Relaxed structures: AsP

In a sheet of AsP, every As atom was replaced by Sb or Bi. Each began in the structure of AsP, and the atoms and the in-plane lattice relaxed within its symmetry.

A sheet of SbP, relaxed in PBEsol (GPAW):
12
Lattice="0 4.4124 0 -11.6505 0 0 0 0 15.5795" pbc="T T F"
Sb -7.598 2.463 6.408
Sb -3.82 2.573 6.431
Sb -9.934 4.157 6.426
P -0.247 2.468 6.706
P -1.783 4.126 6.721
P -5.743 4.296 6.699
P -5.743 0.116 8.881
P -1.783 0.287 8.858
P -0.247 1.944 8.873
Sb -3.82 1.84 9.149
Sb -9.934 0.255 9.154
Sb -7.598 1.95 9.171

A sheet of BiP, relaxed in PBEsol (GPAW):
12
Lattice="0 4.4064 0 -12.2204 0 0 0 0 15.666" pbc="T T F"
Bi -7.931 2.45 6.376
Bi -3.992 2.552 6.396
Bi -10.472 4.164 6.392
P -0.331 2.446 6.75
P -5.987 4.341 6.742
P -1.837 4.131 6.763
P -5.987 0.065 8.924
P -1.837 0.275 8.903
P -0.331 1.96 8.916
Bi -10.472 0.243 9.274
Bi -3.992 1.855 9.27
Bi -7.931 1.957 9.29
